Relaxed structures: Ti3SnS8

In a sheet of Ti3SnS8, every Ti atom was replaced by V, Zr, Hf or Ta. Each began in the structure of Ti3SnS8, and the atoms and the in-plane lattice relaxed within its symmetry.

A sheet of Ti3SnS8, relaxed in PBEsol (GPAW):
12
Lattice="6.9042 0 0 -3.4521 5.9792 0 0 0 15.876" pbc="T T F"
S 5.178 0.903 6.495
S 0.081 4.033 6.495
S 3.371 4.033 6.495
S 1.726 0.997 6.552
Ti 0 0 7.938
Ti 3.452 0 7.938
Sn -1.726 2.99 7.938
Ti 1.726 2.99 7.938
S 1.726 4.983 9.324
S 0.081 1.946 9.381
S 3.371 1.946 9.381
S -1.726 5.076 9.381

A sheet of V3SnS8, spin-polarized, unstable to distortion according to a learned potential, relaxed in PBEsol (GPAW):
12
Lattice="6.7058 0 0 -3.3529 5.8074 0 0 0 15.8832" pbc="T T F"
S 5.029 0.84 6.495
S 0.111 3.936 6.495
S 3.242 3.936 6.495
S 1.676 0.968 6.56
V 0 0 7.942
V 3.353 0 7.942
Sn -1.676 2.904 7.942
V 1.676 2.904 7.942
S 1.676 4.84 9.323
S 0.111 1.872 9.389
S 3.242 1.872 9.389
S -1.676 4.968 9.389

A sheet of Zr3SnS8, relaxed in PBEsol (GPAW):
12
Lattice="7.2817 0 0 -3.6409 6.3061 0 0 0 16.0069" pbc="T T F"
S 5.461 1.039 6.537
S 0.01 4.21 6.537
S 3.631 4.21 6.537
S 1.82 1.051 6.563
Zr 0 0 8.003
Zr 3.641 0 8.003
Sn -1.82 3.153 8.003
Zr 1.82 3.153 8.003
S 1.82 5.255 9.444
S 0.01 2.096 9.469
S 3.631 2.096 9.469
S -1.82 5.267 9.469

A sheet of Hf3SnS8, relaxed in PBEsol (GPAW):
12
Lattice="7.2397 0 0 -3.6199 6.2698 0 0 0 15.9981" pbc="T T F"
S 5.43 1.023 6.536
S 0.019 4.191 6.536
S 3.601 4.191 6.536
S 1.81 1.045 6.56
Hf 0 0 7.999
Hf 3.62 0 7.999
Sn -1.81 3.135 7.999
Hf 1.81 3.135 7.999
S 1.81 5.225 9.438
S 0.019 2.079 9.462
S 3.601 2.079 9.462
S -1.81 5.246 9.462

A sheet of Ta3SnS8, relaxed in PBEsol (GPAW):
12
Lattice="7.0601 0 0 -3.5301 6.1142 0 0 0 15.9716" pbc="T T F"
S 5.295 0.907 6.546
S 1.765 1.019 6.537
S 0.097 4.132 6.546
S 3.433 4.132 6.546
Ta 0 0 7.986
Ta 3.53 0 7.986
Sn -1.765 3.057 7.986
Ta 1.765 3.057 7.986
S 0.097 1.982 9.426
S 3.433 1.982 9.426
S 1.765 5.095 9.434
S -1.765 5.208 9.426

A sheet of Ta3SnS8, held on the lattice of Ti3SnS8, relaxed in PBEsol (GPAW):
12
Lattice="6.9042 0 0 -3.4521 5.9792 0 0 0 15.876" pbc="T T F"
S 5.178 0.909 6.455
S 1.726 0.997 6.463
S 0.076 4.03 6.455
S 3.376 4.03 6.455
Ta 0 0 7.938
Ta 3.452 0 7.938
Sn -1.726 2.99 7.938
Ta 1.726 2.99 7.938
S 0.076 1.949 9.421
S 3.376 1.949 9.421
S 1.726 4.983 9.413
S -1.726 5.071 9.421
